Relaxed structures: SnGeO4

Films of SnGeO4 with (001) faces were cut to different thicknesses. Each has the bulk's composition, and bare surfaces. Indices refer to the conventional cell of the ordered crystal (P21/c). The in-plane lattice was held at the bulk's, and all atoms relaxed.

The (001) surface of SnGeO4 (P21/c), 5.0 Å film, relaxed in PBE (VASP):
12
Lattice="4.9703 0 0 0 4.9657 0 0 0 17.3276" pbc="T T F"
O 0.891 4.002 6.373
O 3.388 3.343 6.758
Ge 2.249 4.53 7.376
Sn 0.074 2.62 7.621
O 1.742 1.301 7.763
O 4.082 0.817 8.363
O 1.597 3.713 8.965
O 4.227 3.23 9.565
Sn 2.559 1.911 9.706
Ge 4.734 0 9.952
O 0.903 1.187 10.57
O 3.376 0.529 10.955

The (001) surface of SnGeO4 (P21/c), 7.5 Å film, relaxed in PBE (VASP):
18
Lattice="4.9703 0 0 0 4.9657 0 0 0 19.8132" pbc="T T F"
O 1.205 4.281 6.447
O 3.523 3.322 6.619
Sn 0.263 2.722 7.414
Ge 2.621 4.692 7.492
O 1.827 1.498 7.977
O 4.141 0.559 8.282
O 1.636 3.945 9.016
O 4.242 3.097 9.296
Sn 2.485 2.193 9.907
Ge 0 4.676 9.907
O 0.729 1.289 10.517
O 3.334 0.441 10.798
O 0.83 3.826 11.531
O 3.143 2.888 11.836
Ge 2.349 4.66 12.321
Sn 4.708 1.663 12.399
O 1.448 1.064 13.195
O 3.765 0.105 13.366

The (001) surface of SnGeO4 (P21/c), 9.9 Å film, relaxed in PBE (VASP):
24
Lattice="4.9703 0 0 0 4.9657 0 0 0 22.2988" pbc="T T F"
O 1.097 4.372 6.393
O 3.428 3.431 6.615
Sn 0.183 2.86 7.409
Ge 2.488 4.753 7.484
O 1.674 1.542 7.914
O 3.944 0.686 8.38
O 1.539 3.97 8.976
O 4.169 3.171 9.26
Sn 2.513 2.083 9.799
Ge 4.859 4.743 9.964
O 0.681 1.36 10.555
O 3.246 0.36 10.828
O 0.761 3.881 11.47
O 3.166 2.881 11.744
Ge 2.374 4.464 12.335
Sn 0.028 2.158 12.499
O 1.684 1.07 13.038
O 4.024 0.27 13.323
O 1.459 3.555 13.919
O 4.159 2.699 14.385
Ge 0.003 4.453 14.815
Sn 2.668 1.381 14.89
O 0.943 0.81 15.684
O 3.582 4.835 15.906
